Computed properties of InAlO3 (Pm-3m)

InAlO3 was modelled from LaAlO3 (Pm-3m) by replacing La by In.

PBEsol: plane-wave DFT (Quantum ESPRESSO), gave the structure
MACE-MPA-0: machine-learned potential, relaxed for itself
r2SCAN: meta-GGA DFT (VASP), at the PBEsol geometry
optB86b-vdW: plane-wave DFT (VASP), relaxed for itself

Computing times, on virtual CPUs of a shared server
Method | k-points | One run
PBEsol (Quantum ESPRESSO) | 10×10×10 | 41 s on 1 CPU
optB86b-vdW (VASP) | 10×10×10 | not given
r2SCAN (VASP) | 10×10×10 | not given
MACE-MPA-0 | n/a | under 1 s on 1 CPU
One run is the wall time to compute the 5-atom cell from scratch, at fixed geometry with those k-points, plus any analysis of its bands, orbitals and charges, which differs between methods.

A machine-learned potential finds that this structure, once disturbed, distorts and gains at least 406 meV per atom. The density of states is a broadened average over interpolated bands, and can be 20% or more from the value at the Fermi level itself. PBEsol: This metal's phonons change too much with the k-mesh or smearing to give.

The crystal is cubic (Pm-3m). Its primitive cell in POSCAR format:
InAlO3
1.0
2.1229 3.0022 0
2.1229 -1.5011 2.6
2.1229 -1.5011 -2.6
O Al In
3 1 1
Direct
0 0.5 0
0 0 0.5
0.5 0 0
0 0 0
0.5 0.5 0.5

At 0 K, PBEsol finds it unstable, with imaginary vibration at the zone centre (down to 333i cm⁻¹).

Property | Method and value
Formation energy (eV/atom) | PBEsol gives −1.919, MACE-MPA-0 gives −2.019, optB86b-vdW gives −2.090
Volume per atom (Å³) | PBEsol gives 9.94, MACE-MPA-0 gives 10.42, optB86b-vdW gives 10.09
Bulk modulus (GPa) | MACE-MPA-0 gives 146
Density of states at E_F (states/eV per atom) | PBEsol gives 0.26, r2SCAN gives 0.17, optB86b-vdW gives 0.27
Shear modulus (GPa) | MACE-MPA-0 gives 76
Debye temperature from elasticity (K) | MACE-MPA-0 gives 539

It has no band gap in PBEsol, and the states at the Fermi level are mainly O p.